Orthorhombic LaPtGe2 from first principles

This crystal was modelled from LaPtSi2 (Cmcm) by replacing Si by Ge.

We optimised the atoms and lattice with plane-wave r2SCAN in VASP, keeping the symmetry. We then ran BEEF-vdW (VASP) on the result. For comparison we relaxed it with PBEsol (VASP) and the machine-learned potential PET-OMat-S.

Computing times, on virtual CPUs of a shared AMD EPYC server
Method | k-points | One run
r2SCAN (VASP) | 9×9×9 | 2.8 min on 16 CPUs
PBEsol (VASP) | 9×9×9 | 2.9 min on 8 CPUs
BEEF-vdW (VASP) | 9×9×9 | 5.6 min on 4 CPUs
PET-OMat-S | n/a | under 1 s on 1 CPU
One run is the wall time to compute the 8-atom cell from scratch, at fixed geometry with those k-points, plus any analysis of its bands, orbitals and charges, which differs between methods.

BEEF-vdW is a GGA with nonlocal correlation for dispersion forces, fitted with surface chemistry in mind. The density of states is a broadened average over interpolated bands, and can be 20% or more from the value at the Fermi level itself.

The crystal is orthorhombic (Cmcm). Its primitive cell in extended XYZ format, in Å:
8
Lattice="0 0 -4.4334 -4.4259 0 0 -2.2129 8.629 0" pbc="T T T"
Ge -4.426 8.005 -3.325
Ge -2.213 0.624 -1.108
Ge -2.213 4.315 -3.325
Ge -4.426 4.314 -1.108
La -4.426 1.876 -3.325
La -2.213 6.753 -1.108
Pt -4.426 5.533 -3.325
Pt -2.213 3.096 -1.108

Formation energy (eV/atom): r2SCAN gives −1.027, PBEsol gives −0.977, PET-OMat-S gives −0.948
Volume per atom (Å³): r2SCAN gives 21.16, PBEsol gives 20.66, PET-OMat-S gives 21.51
Bulk modulus (GPa): PET-OMat-S gives 93
Density of states within 0.4 eV of E_F (states/eV per atom): r2SCAN gives 0.35, PBEsol gives 0.38, BEEF-vdW gives 0.41

It has no band gap in r2SCAN.

At 0 K, PET-OMat-S finds no imaginary vibration in a supercell of 32 atoms.